Relaxed structures: SiGe

Films of SiGe with (110) faces were cut to different thicknesses. Hydrogen caps every broken bond. The in-plane lattice was held at the bulk's, and all atoms relaxed.

The (110) surface of SiGe (F-43m), 3.9 Å film, hydrogen-capped, relaxed in PBEsol (GPAW):
8
Lattice="5.5566 0 0 0 3.9291 0 0 0 17.5055" pbc="T T F"
H 0.489 0 6.53
H 3.633 1.965 6.563
Ge 1.402 0 7.799
Si 2.759 1.965 7.792
Si 5.537 0 9.714
Ge 4.18 1.965 9.706
H 0.855 0 10.942
H 3.268 1.965 10.975

The (110) surface of SiGe (F-43m), 7.8 Å film, hydrogen-capped, relaxed in PBEsol (GPAW):
12
Lattice="5.5566 0 0 0 3.9291 0 0 0 21.4215" pbc="T T F"
H 0.49 0 6.524
H 3.636 1.965 6.56
Ge 1.402 0 7.797
Si 2.762 1.965 7.791
Si 5.552 0 9.734
Ge 4.165 1.965 9.732
Ge 1.387 0 11.689
Si 2.774 1.965 11.687
Si 5.54 0 13.631
Ge 4.18 1.965 13.625
H 0.857 0 14.862
H 3.268 1.965 14.897
